Relaxed structures: CsCdTlCl6

In CsCdTlCl6, every Cs atom was replaced by K or Rb. Each began in the structure of CsCdTlCl6, and the atoms and the lattice relaxed within its symmetry.

CsCdTlCl6 (P312), relaxed in rev-vdW-DF2 (VASP):
{"group": "P312", "cell": {"a": 6.84, "c": 7.53}, "sites": [["Cd", "1b", 0, 0, 0.5], ["Cl", "6l", 0.3354, 0.0446, 0.2962], ["Cs", "1c", "1/3", "2/3", 0], ["Tl", "1f", "2/3", "1/3", 0.5]]}

CsCdTlCl6 (P312), relaxed in r2SCAN+SOC (our DFT code):
{"group": "P312", "cell": {"a": 6.8, "c": 7.842}, "sites": [["Cd", "1b", 0, 0, 0.5], ["Cl", "6l", 0.3367, 0.0393, 0.308], ["Cs", "1c", "1/3", "2/3", 0], ["Tl", "1f", "2/3", "1/3", 0.5]]}

CsCdTlCl6 (P312), relaxed in MS-PBEl (VASP):
{"group": "P312", "cell": {"a": 6.955, "c": 7.98}, "sites": [["Cd", "1b", 0, 0, 0.5], ["Cl", "6l", 0.3377, 0.0473, 0.3093], ["Cs", "1c", "1/3", "2/3", 0], ["Tl", "1f", "2/3", "1/3", 0.5]]}

KCdTlCl6 (P312), relaxed in PBEsol (our DFT code):
{"group": "P312", "cell": {"a": 6.744, "c": 6.838}, "sites": [["Cd", "1b", 0, 0, 0.5], ["Cl", "6l", 0.335, 0.0368, 0.281], ["K", "1c", "1/3", "2/3", 0], ["Tl", "1f", "2/3", "1/3", 0.5]]}

KCdTlCl6 (P312), relaxed in r2SCAN (our DFT code):
{"group": "P312", "cell": {"a": 6.787, "c": 6.842}, "sites": [["Cd", "1b", 0, 0, 0.5], ["Cl", "6l", 0.3362, 0.0361, 0.2806], ["K", "1c", "1/3", "2/3", 0], ["Tl", "1f", "2/3", "1/3", 0.5]]}

KCdTlCl6 (P312), relaxed in rev-vdW-DF2 (VASP):
{"group": "P312", "cell": {"a": 6.82, "c": 6.579}, "sites": [["Cd", "1b", 0, 0, 0.5], ["Cl", "6l", 0.3353, 0.0392, 0.2688], ["K", "1c", "1/3", "2/3", 0], ["Tl", "1f", "2/3", "1/3", 0.5]]}

KCdTlCl6 (P312), relaxed in r2SCAN+SOC (our DFT code):
{"group": "P312", "cell": {"a": 6.782, "c": 6.842}, "sites": [["Cd", "1b", 0, 0, 0.5], ["Cl", "6l", 0.3366, 0.0364, 0.2808], ["K", "1c", "1/3", "2/3", 0], ["Tl", "1f", "2/3", "1/3", 0.5]]}

KCdTlCl6 (P312), relaxed in MS-PBEl (VASP):
{"group": "P312", "cell": {"a": 6.903, "c": 7.118}, "sites": [["Cd", "1b", 0, 0, 0.5], ["Cl", "6l", 0.3376, 0.04, 0.2879], ["K", "1c", "1/3", "2/3", 0], ["Tl", "1f", "2/3", "1/3", 0.5]]}

KCdTlCl6 (P312), relaxed in LDA (CP2K) (doubtful: it relaxed to a cell whose proportions differ from the given one's by over 8%):
{"group": "P312", "cell": {"a": 6.734, "c": 6.332}, "sites": [["Cd", "1b", 0, 0, 0.5], ["Cl", "6l", 0.335, 0.0439, 0.261], ["K", "1c", "1/3", "2/3", 0], ["Tl", "1f", "2/3", "1/3", 0.5]]}

RbCdTlCl6 (P312), relaxed in PBEsol (our DFT code):
{"group": "P312", "cell": {"a": 6.761, "c": 7.219}, "sites": [["Cd", "1b", 0, 0, 0.5], ["Cl", "6l", 0.335, 0.0395, 0.292], ["Rb", "1c", "1/3", "2/3", 0], ["Tl", "1f", "2/3", "1/3", 0.5]]}

RbCdTlCl6 (P312), relaxed in r2SCAN (our DFT code):
{"group": "P312", "cell": {"a": 6.799, "c": 7.294}, "sites": [["Cd", "1b", 0, 0, 0.5], ["Cl", "6l", 0.3363, 0.0382, 0.2937], ["Rb", "1c", "1/3", "2/3", 0], ["Tl", "1f", "2/3", "1/3", 0.5]]}

RbCdTlCl6 (P312), relaxed in rev-vdW-DF2 (VASP):
{"group": "P312", "cell": {"a": 6.854, "c": 6.906}, "sites": [["Cd", "1b", 0, 0, 0.5], ["Cl", "6l", 0.3354, 0.0459, 0.278], ["Rb", "1c", "1/3", "2/3", 0], ["Tl", "1f", "2/3", "1/3", 0.5]]}

RbCdTlCl6 (P312), relaxed in r2SCAN+SOC (our DFT code):
{"group": "P312", "cell": {"a": 6.794, "c": 7.294}, "sites": [["Cd", "1b", 0, 0, 0.5], ["Cl", "6l", 0.3366, 0.0385, 0.2938], ["Rb", "1c", "1/3", "2/3", 0], ["Tl", "1f", "2/3", "1/3", 0.5]]}

RbCdTlCl6 (P312), relaxed in MS-PBEl (VASP):
{"group": "P312", "cell": {"a": 6.929, "c": 7.518}, "sites": [["Cd", "1b", 0, 0, 0.5], ["Cl", "6l", 0.3377, 0.0438, 0.2983], ["Rb", "1c", "1/3", "2/3", 0], ["Tl", "1f", "2/3", "1/3", 0.5]]}

RbCdTlCl6 (P312), relaxed in LDA (CP2K) (doubtful: it relaxed to a cell whose proportions differ from the given one's by over 8%):
{"group": "P312", "cell": {"a": 6.768, "c": 6.7}, "sites": [["Cd", "1b", 0, 0, 0.5], ["Cl", "6l", 0.335, 0.0517, 0.2718], ["Rb", "1c", "1/3", "2/3", 0], ["Tl", "1f", "2/3", "1/3", 0.5]]}

RbCdTlCl6 (P312), held on the lattice of CsCdTlCl6, relaxed in HSE06 (our DFT code):
{"group": "P312", "cell": {"a": 6.858, "c": 7.797}, "sites": [["Cd", "1b", 0, 0, 0.5], ["Cl", "6l", 0.3386, 0.0402, 0.3081], ["Rb", "1c", "1/3", "2/3", 0], ["Tl", "1f", "2/3", "1/3", 0.5]]}

RbCdTlCl6 (P312), held on the lattice of CsCdTlCl6, relaxed in PBEsol (our DFT code):
{"group": "P312", "cell": {"a": 6.774, "c": 7.677}, "sites": [["Cd", "1b", 0, 0, 0.5], ["Cl", "6l", 0.3353, 0.0358, 0.3049], ["Rb", "1c", "1/3", "2/3", 0], ["Tl", "1f", "2/3", "1/3", 0.5]]}

RbCdTlCl6 (P312), held on the lattice of CsCdTlCl6, relaxed in r2SCAN (our DFT code):
{"group": "P312", "cell": {"a": 6.805, "c": 7.842}, "sites": [["Cd", "1b", 0, 0, 0.5], ["Cl", "6l", 0.3366, 0.0336, 0.3084], ["Rb", "1c", "1/3", "2/3", 0], ["Tl", "1f", "2/3", "1/3", 0.5]]}

RbCdTlCl6 (P312), held on the lattice of CsCdTlCl6, relaxed in rev-vdW-DF2 (VASP):
{"group": "P312", "cell": {"a": 6.835, "c": 7.542}, "sites": [["Cd", "1b", 0, 0, 0.5], ["Cl", "6l", 0.3357, 0.0351, 0.2983], ["Rb", "1c", "1/3", "2/3", 0], ["Tl", "1f", "2/3", "1/3", 0.5]]}

RbCdTlCl6 (P312), held on the lattice of CsCdTlCl6, relaxed in r2SCAN+SOC (our DFT code):
{"group": "P312", "cell": {"a": 6.8, "c": 7.842}, "sites": [["Cd", "1b", 0, 0, 0.5], ["Cl", "6l", 0.337, 0.0338, 0.3086], ["Rb", "1c", "1/3", "2/3", 0], ["Tl", "1f", "2/3", "1/3", 0.5]]}

RbCdTlCl6 (P312), held on the lattice of CsCdTlCl6, relaxed in MS-PBEl (VASP):
{"group": "P312", "cell": {"a": 6.956, "c": 7.979}, "sites": [["Cd", "1b", 0, 0, 0.5], ["Cl", "6l", 0.3379, 0.0424, 0.3097], ["Rb", "1c", "1/3", "2/3", 0], ["Tl", "1f", "2/3", "1/3", 0.5]]}

RbCdTlCl6 (P312), held on the lattice of CsCdTlCl6, relaxed in LDA (CP2K):
{"group": "P312", "cell": {"a": 6.72, "c": 7.422}, "sites": [["Cd", "1b", 0, 0, 0.5], ["Cl", "6l", 0.3353, 0.0341, 0.2981], ["Rb", "1c", "1/3", "2/3", 0], ["Tl", "1f", "2/3", "1/3", 0.5]]}
